Relaxed structures: Y3Sc5N8

In Y3Sc5N8, one N atom in 16 (site 4 of 8) was replaced by C, S or As. All runs used one cell of 32 atoms, in which the atoms and the lattice relaxed.

C substituting for N (site 4 of 8) in Y3Sc5N8 (Cm), 1 in 16, relaxed in r2SCAN:
32
Lattice="-0.0002 6.5994 0 0.5024 3.2997 -5.6951 -10.8167 -1.6495 -0.0011" pbc="T T T"
Sc -10.242 4.95 -5.689
Sc -10.235 8.249 -5.694
N -6.284 4.949 -5.312
N -6.299 8.25 -5.328
Y -2.311 4.946 -5.001
Y -2.316 8.253 -5
N -8.967 3.301 -4.667
N -8.966 6.599 -4.667
Sc -5.108 3.306 -4.271
Sc -5.107 6.594 -4.274
N -0.979 3.3 -3.959
N -0.973 6.599 -3.959
Sc -7.734 1.649 -3.572
Sc -7.739 4.95 -3.575
N -3.908 1.65 -3.208
N -3.907 4.949 -3.207
Y -10.492 3.312 -2.854
Y -10.492 6.588 -2.854
N -6.542 3.31 -2.511
N -6.544 6.59 -2.511
Y -2.555 3.298 -2.132
Y -2.57 6.601 -2.129
C -9.186 1.65 -1.718
N -9.194 4.95 -1.711
Sc -5.379 1.652 -1.431
Sc -5.365 4.947 -1.442
N -1.199 1.64 -1.022
N -1.198 4.959 -1.021
Sc -8.008 -0.021 -0.68
Sc -8.01 3.322 -0.68
N -4.175 0 -0.379
N -4.177 3.3 -0.38

C substituting for N (site 4 of 8) in Y3Sc5N8 (Cm), 1 in 16, relaxed in PBEsol:
32
Lattice="-0.0002 6.5493 -0.0001 0.4986 3.2747 -5.6514 -10.7333 -1.637 -0.0009" pbc="T T T"
Sc -10.164 4.913 -5.643
Sc -10.154 8.187 -5.649
N -6.237 4.912 -5.274
N -6.252 8.187 -5.288
Y -2.297 4.909 -4.962
Y -2.301 8.19 -4.961
N -8.895 3.276 -4.631
N -8.895 6.549 -4.631
Sc -5.07 3.281 -4.238
Sc -5.069 6.544 -4.241
N -0.97 3.275 -3.928
N -0.962 6.549 -3.93
Sc -7.675 1.637 -3.547
Sc -7.683 4.913 -3.547
N -3.881 1.638 -3.184
N -3.881 4.912 -3.182
Y -10.41 3.287 -2.831
Y -10.41 6.537 -2.832
N -6.493 3.284 -2.491
N -6.495 6.54 -2.49
Y -2.534 3.274 -2.116
Y -2.549 6.551 -2.113
C -9.113 1.638 -1.704
N -9.121 4.912 -1.699
Sc -5.338 1.639 -1.421
Sc -5.325 4.91 -1.432
N -1.187 1.628 -1.012
N -1.186 4.921 -1.012
Sc -7.942 -0.021 -0.676
Sc -7.944 3.297 -0.675
N -4.146 0 -0.376
N -4.148 3.275 -0.376

S substituting for N (site 4 of 8) in Y3Sc5N8 (Cm), 1 in 16, relaxed in r2SCAN:
32
Lattice="0.0002 6.6548 0.0006 0.4988 3.3269 -5.7309 -10.8833 -1.664 -0.0143" pbc="T T T"
Sc 0.413 6.658 -5.675
Sc -10.295 8.317 -5.742
N -6.325 8.317 -5.362
N -6.322 4.989 -5.344
Y -2.364 4.977 -5.049
Y -2.376 8.331 -5.044
N -9.017 3.304 -4.697
N -9.018 6.677 -4.697
Sc -5.121 3.353 -4.285
Sc -5.116 6.628 -4.29
N -0.983 3.328 -3.982
N -1.011 6.654 -4.011
Sc -7.708 1.661 -3.692
Sc -7.788 4.991 -3.61
N -3.931 1.661 -3.232
N -3.932 4.992 -3.231
Y 0.251 5.059 -2.931
Y 0.251 8.25 -2.932
N -6.576 3.339 -2.531
N -6.58 6.643 -2.531
Y -2.583 3.322 -2.153
Y -2.616 6.66 -2.141
S -9.221 1.663 -1.716
N -9.244 4.991 -1.726
Sc -5.366 4.985 -1.479
Sc -5.416 1.667 -1.447
N -1.205 1.671 -1.03
N -1.202 4.983 -1.028
Sc -7.979 -0.126 -0.634
Sc -7.981 3.453 -0.632
N -4.2 -0.001 -0.389
N -4.203 3.329 -0.385

S substituting for N (site 4 of 8) in Y3Sc5N8 (Cm), 1 in 16, relaxed in PBEsol:
32
Lattice="0.0003 6.6027 0.0006 0.4956 3.3009 -5.6864 -10.7989 -1.6511 -0.0131" pbc="T T T"
Sc -10.216 8.252 -5.696
Sc 0.418 6.605 -5.63
N -6.274 4.95 -5.305
N -6.27 8.252 -5.32
Y -2.347 4.939 -5.009
Y -2.357 8.265 -5.004
N -8.946 3.28 -4.66
N -8.947 6.622 -4.661
Sc -5.083 3.325 -4.252
Sc -5.078 6.578 -4.257
N -0.973 3.302 -3.952
N -1.006 6.602 -3.979
Sc -7.652 1.649 -3.661
Sc -7.731 4.952 -3.581
N -3.904 1.649 -3.207
N -3.905 4.952 -3.206
Y 0.251 5.018 -2.906
Y 0.252 8.187 -2.906
N -6.527 3.312 -2.51
N -6.531 6.592 -2.509
Y -2.562 3.297 -2.136
Y -2.593 6.607 -2.125
S -9.148 1.65 -1.701
N -9.17 4.951 -1.714
Sc -5.325 4.947 -1.465
Sc -5.373 1.654 -1.436
N -1.193 1.657 -1.021
N -1.19 4.945 -1.019
Sc -7.913 -0.122 -0.631
Sc -7.915 3.423 -0.63
N -4.172 -0.001 -0.386
N -4.173 3.303 -0.382

As substituting for N (site 4 of 8) in Y3Sc5N8 (Cm), 1 in 16, relaxed in r2SCAN:
32
Lattice="-0.0006 6.7012 0.0005 0.4966 3.3502 -5.7618 -10.9234 -1.6744 -0.0213" pbc="T T T"
Sc 0.378 6.708 -5.727
N -6.324 8.376 -5.391
N -6.303 5.024 -5.334
Y -2.389 5.01 -5.083
Y -2.405 8.391 -5.078
N -9.042 3.307 -4.712
N -9.042 6.741 -4.714
Sc -5.156 3.383 -4.308
Sc -5.15 6.668 -4.314
N -1.01 3.351 -4.018
N -1.045 6.702 -4.038
Sc -7.759 1.674 -3.733
Sc -7.811 5.028 -3.641
N -3.936 1.675 -3.24
N -3.921 5.026 -3.243
Y 0.241 5.101 -2.965
Y 0.24 8.303 -2.966
N -6.551 3.39 -2.553
N -6.557 6.659 -2.553
Y -2.603 3.346 -2.173
Y -2.639 6.707 -2.157
As -9.245 1.676 -1.72
N -9.279 5.026 -1.732
Sc -5.448 1.682 -1.46
Sc -5.394 5.02 -1.502
N -1.233 1.673 -1.033
N -1.235 5.027 -1.031
Sc -8.017 -0.15 -0.637
Sc -8.023 3.503 -0.634
N -4.205 0.003 -0.393
N -4.206 3.347 -0.391
Sc -10.843 5.03 -0.024

As substituting for N (site 4 of 8) in Y3Sc5N8 (Cm), 1 in 16, relaxed in PBEsol:
32
Lattice="-0.0004 6.6446 0.0005 0.494 3.3218 -5.7135 -10.8387 -1.6605 -0.019" pbc="T T T"
Sc 0.38 6.647 -5.671
N -6.26 4.982 -5.298
N -6.269 8.306 -5.344
Y -2.371 4.968 -5.04
Y -2.385 8.32 -5.035
N -8.974 3.284 -4.673
N -8.973 6.683 -4.673
Sc -5.114 3.352 -4.271
Sc -5.107 6.613 -4.276
N -1 3.322 -3.984
N -1.042 6.645 -4.002
Sc -7.694 1.659 -3.7
Sc -7.757 4.985 -3.606
N -3.912 1.661 -3.215
N -3.898 4.984 -3.217
Y 0.238 5.059 -2.938
Y 0.238 8.231 -2.939
N -6.507 3.359 -2.528
N -6.513 6.606 -2.528
Y -2.579 3.318 -2.154
Y -2.614 6.65 -2.139
As -9.172 1.662 -1.701
N -9.204 4.983 -1.722
Sc -5.348 4.978 -1.487
Sc -5.403 1.667 -1.448
N -1.221 1.661 -1.024
N -1.223 4.985 -1.022
Sc -7.94 -0.147 -0.631
Sc -7.945 3.471 -0.629
N -4.179 0.003 -0.389
N -4.179 3.319 -0.388
Sc -10.755 4.985 -0.021
